Relaxed structures: TiNiSn

Films of TiNiSn with (110) faces were cut to different thicknesses. Each has the bulk's composition, and bare surfaces. The in-plane lattice was held at the bulk's, and all atoms relaxed.

The (110) surface of TiNiSn (F-43m), 4.1 Å film, relaxed in PBEsol (VASP):
6
Lattice="5.8686 0 0 0 4.1497 0 0 0 15.0749" pbc="T T F"
Sn 5.829 2.075 6.283
Ni 1.513 0 6.593
Ti 2.928 2.075 6.816
Ti 5.862 0 8.259
Ni 4.447 2.075 8.482
Sn 2.895 0 8.792

The (110) surface of TiNiSn (F-43m), 6.2 Å film, relaxed in PBEsol (VASP):
9
Lattice="5.8686 0 0 0 4.1497 0 0 0 17.1499" pbc="T T F"
Sn 5.808 2.075 6.354
Ni 1.49 0 6.617
Ti 2.866 2.075 6.612
Ti 0.103 0 8.575
Sn 3.039 0 8.575
Ni 4.406 2.075 8.575
Ni 1.49 0 10.533
Ti 2.866 2.075 10.538
Sn 5.808 2.075 10.796

The (110) surface of TiNiSn (F-43m), 8.3 Å film, relaxed in PBEsol (VASP):
12
Lattice="5.8686 0 0 0 4.1497 0 0 0 19.2248" pbc="T T F"
Sn 5.787 2.075 6.313
Ni 1.48 0 6.642
Ti 2.885 2.075 6.662
Ti 0.05 0 8.5
Ni 4.414 2.075 8.541
Sn 2.99 0 8.649
Sn 0.056 2.075 10.576
Ni 1.48 0 10.684
Ti 2.985 2.075 10.725
Ti 5.819 0 12.563
Ni 4.414 2.075 12.583
Sn 2.853 0 12.912

The (110) surface of TiNiSn (F-43m), 10.4 Å film, relaxed in PBEsol (VASP):
15
Lattice="5.8686 0 0 0 4.1497 0 0 0 21.2998" pbc="T T F"
Sn 5.803 2.075 6.348
Ni 1.474 0 6.63
Ti 2.87 2.075 6.632
Ti 0.051 0 8.534
Sn 2.99 0 8.616
Ni 4.403 2.075 8.553
Ni 1.492 0 10.65
Sn 0.006 2.075 10.65
Ti 2.932 2.075 10.65
Sn 2.99 0 12.684
Ni 4.403 2.075 12.747
Ti 0.051 0 12.766
Ni 1.474 0 14.67
Ti 2.87 2.075 14.668
Sn 5.803 2.075 14.952
